Relaxed structures: ScS

Biaxial strain was applied to ScS in the (001) plane. Positive strain is tensile. The atoms and the rest of the lattice relaxed, so that the only stress is the imposed one.

ScS (Fm-3m), relaxed in WC (SIESTA):
{"group": "Fm-3m", "cell": {"a": 5.162}, "sites": [["S", "4a", 0, 0, 0], ["Sc", "4b", 0, 0, 0.5]]}

ScS (Fm-3m), -1% biaxial strain in the (001) plane, relaxed in r2SCAN (VASP):
{"group": "I4/mmm", "cell": {"a": 3.652, "c": 5.232}, "sites": [["S", "2a", 0, 0, 0], ["Sc", "2b", 0, 0, 0.5]]}

ScS (Fm-3m), -1% biaxial strain in the (001) plane, relaxed in PBEsol (VASP):
{"group": "I4/mmm", "cell": {"a": 3.607, "c": 5.166}, "sites": [["S", "2a", 0, 0, 0], ["Sc", "2b", 0, 0, 0.5]]}

ScS (Fm-3m), -1% biaxial strain in the (001) plane, relaxed in SCAN (VASP):
{"group": "I4/mmm", "cell": {"a": 3.649, "c": 5.226}, "sites": [["S", "2a", 0, 0, 0], ["Sc", "2b", 0, 0, 0.5]]}

ScS (Fm-3m), -1% biaxial strain in the (001) plane, relaxed in WC (SIESTA):
{"group": "I4/mmm", "cell": {"a": 3.614, "c": 5.176}, "sites": [["S", "2a", 0, 0, 0], ["Sc", "2b", 0, 0, 0.5]]}

ScS (Fm-3m), +1% biaxial strain in the (001) plane, relaxed in r2SCAN (VASP):
{"group": "I4/mmm", "cell": {"a": 3.726, "c": 5.202}, "sites": [["S", "2a", 0, 0, 0], ["Sc", "2b", 0, 0, 0.5]]}

ScS (Fm-3m), +1% biaxial strain in the (001) plane, relaxed in PBEsol (VASP):
{"group": "I4/mmm", "cell": {"a": 3.68, "c": 5.139}, "sites": [["S", "2a", 0, 0, 0], ["Sc", "2b", 0, 0, 0.5]]}

ScS (Fm-3m), +1% biaxial strain in the (001) plane, relaxed in SCAN (VASP):
{"group": "I4/mmm", "cell": {"a": 3.722, "c": 5.197}, "sites": [["S", "2a", 0, 0, 0], ["Sc", "2b", 0, 0, 0.5]]}

ScS (Fm-3m), +1% biaxial strain in the (001) plane, relaxed in WC (SIESTA):
{"group": "I4/mmm", "cell": {"a": 3.687, "c": 5.15}, "sites": [["S", "2a", 0, 0, 0], ["Sc", "2b", 0, 0, 0.5]]}

ScS (Fm-3m), +2% biaxial strain in the (001) plane, relaxed in r2SCAN (VASP):
{"group": "I4/mmm", "cell": {"a": 3.763, "c": 5.188}, "sites": [["S", "2a", 0, 0, 0], ["Sc", "2b", 0, 0, 0.5]]}

ScS (Fm-3m), +2% biaxial strain in the (001) plane, relaxed in PBEsol (VASP):
{"group": "I4/mmm", "cell": {"a": 3.716, "c": 5.126}, "sites": [["S", "2a", 0, 0, 0], ["Sc", "2b", 0, 0, 0.5]]}

ScS (Fm-3m), +2% biaxial strain in the (001) plane, relaxed in LDA (GPAW):
{"group": "I4/mmm", "cell": {"a": 3.676, "c": 5.075}, "sites": [["S", "2a", 0, 0, 0], ["Sc", "2b", 0, 0, 0.5]]}

ScS (Fm-3m), +2% biaxial strain in the (001) plane, relaxed in SCAN (VASP):
{"group": "I4/mmm", "cell": {"a": 3.759, "c": 5.18}, "sites": [["S", "2a", 0, 0, 0], ["Sc", "2b", 0, 0, 0.5]]}

ScS (Fm-3m), +2% biaxial strain in the (001) plane, relaxed in WC (SIESTA):
{"group": "I4/mmm", "cell": {"a": 3.723, "c": 5.138}, "sites": [["S", "2a", 0, 0, 0], ["Sc", "2b", 0, 0, 0.5]]}

ScS (Fm-3m), +2% biaxial strain in the (001) plane, other dimensions held, relaxed in r2SCAN (VASP):
{"group": "I4/mmm", "cell": {"a": 3.763, "c": 5.217}, "sites": [["S", "2a", 0, 0, 0], ["Sc", "2b", 0, 0, 0.5]]}

ScS (Fm-3m), +2% biaxial strain in the (001) plane, other dimensions held, relaxed in PBEsol (VASP):
{"group": "I4/mmm", "cell": {"a": 3.716, "c": 5.153}, "sites": [["S", "2a", 0, 0, 0], ["Sc", "2b", 0, 0, 0.5]]}

ScS (Fm-3m), +2% biaxial strain in the (001) plane, other dimensions held, relaxed in SCAN (VASP):
{"group": "I4/mmm", "cell": {"a": 3.759, "c": 5.212}, "sites": [["S", "2a", 0, 0, 0], ["Sc", "2b", 0, 0, 0.5]]}

ScS (Fm-3m), +2% biaxial strain in the (001) plane, other dimensions held, relaxed in WC (SIESTA):
{"group": "I4/mmm", "cell": {"a": 3.723, "c": 5.162}, "sites": [["S", "2a", 0, 0, 0], ["Sc", "2b", 0, 0, 0.5]]}
